Relaxed structures: Sr2AgGa

Films of Sr2AgGa with (010) faces were cut to different thicknesses. Each has the bulk's composition, and bare surfaces. Indices refer to the conventional cell of the ordered crystal (Amm2). The in-plane lattice was held at the bulk's, and all atoms relaxed.

Sr2AgGa (Amm2), relaxed in PBEsol:
{"group": "Amm2", "cell": {"a": 4.682, "b": 4.482, "c": 11.524}, "sites": [["Ag", "2a", 0, 0, 0.7], ["Ga", "2b", 0.5, 0, 0.583], ["Sr", "2a", 0, 0, 0.9999], ["Sr", "2b", 0.5, 0, 0.2872]]}

The (010) surface of Sr2AgGa (Amm2), 4.5 Å film, relaxed in r2SCAN:
8
Lattice="11.4403 0 0 0 4.7121 0 0 0 15.2662" pbc="T T F"
Sr 9.503 2.356 6.087
Sr 5.172 0 6.185
Ag 2.181 0 7.479
Ga 1.106 2.356 7.457
Ag 7.901 0 7.787
Ga 6.827 2.356 7.809
Sr 10.892 0 9.081
Sr 3.783 2.356 9.179

The (010) surface of Sr2AgGa (Amm2), 4.5 Å film, relaxed in PBEsol:
8
Lattice="11.5187 0 0 0 4.6832 0 0 0 15.2662" pbc="T T F"
Sr 9.549 2.342 6.113
Sr 5.208 0 6.245
Ga 1.116 2.342 7.434
Ag 2.213 0 7.514
Ag 7.973 0 7.752
Ga 6.875 2.342 7.832
Sr 10.967 0 9.022
Sr 3.789 2.342 9.153

The (010) surface of Sr2AgGa (Amm2), 6.8 Å film, relaxed in r2SCAN:
12
Lattice="11.4403 0 0 0 4.7121 0 0 0 17.5325" pbc="T T F"
Sr 5.623 0 6.49
Sr 9.086 2.356 6.475
Ag 2.209 0 6.574
Ga 1.031 2.356 6.679
Ag 7.991 0 8.766
Sr 11.385 0 8.766
Sr 3.388 2.356 8.766
Ga 6.665 2.356 8.766
Ga 1.031 2.356 10.853
Ag 2.209 0 10.958
Sr 5.623 0 11.042
Sr 9.086 2.356 11.058

The (010) surface of Sr2AgGa (Amm2), 6.8 Å film, relaxed in PBEsol:
12
Lattice="11.5187 0 0 0 4.6832 0 0 0 17.5325" pbc="T T F"
Sr 5.673 0 6.589
Sr 9.132 2.342 6.592
Ag 2.243 0 6.659
Ga 1.03 2.342 6.731
Ag 8.059 0 8.766
Sr 11.459 0 8.766
Sr 3.412 2.342 8.766
Ga 6.689 2.342 8.766
Ga 1.03 2.342 10.801
Ag 2.243 0 10.873
Sr 5.673 0 10.944
Sr 9.132 2.342 10.941

The (010) surface of Sr2AgGa (Amm2), 9.1 Å film, relaxed in r2SCAN:
16
Lattice="11.4403 0 0 0 4.7121 0 0 0 19.7987" pbc="T T F"
Sr 5.38 0 6.429
Sr 9.244 2.356 6.416
Ag 2.157 0 6.625
Ga 1.149 2.356 6.656
Ag 7.999 0 8.41
Ga 6.628 2.356 8.395
Sr 0.093 0 8.909
Sr 3.275 2.356 9.012
Sr 8.995 2.356 10.787
Sr 5.814 0 10.89
Ag 2.279 0 11.389
Ga 0.908 2.356 11.404
Ga 6.869 2.356 13.143
Ag 7.877 0 13.174
Sr 11.1 0 13.37
Sr 3.523 2.356 13.383

The (010) surface of Sr2AgGa (Amm2), 9.1 Å film, relaxed in PBEsol:
16
Lattice="11.5187 0 0 0 4.6832 0 0 0 19.7987" pbc="T T F"
Sr 5.46 0 6.532
Sr 9.27 2.342 6.526
Ag 2.212 0 6.73
Ga 1.131 2.342 6.733
Ag 8.057 0 8.473
Ga 6.664 2.342 8.484
Sr 0.076 0 8.925
Sr 3.3 2.342 9.021
Sr 9.059 2.342 10.778
Sr 5.836 0 10.874
Ag 2.298 0 11.326
Ga 0.905 2.342 11.314
Ag 7.971 0 13.069
Ga 6.891 2.342 13.066
Sr 11.219 0 13.267
Sr 3.511 2.342 13.273
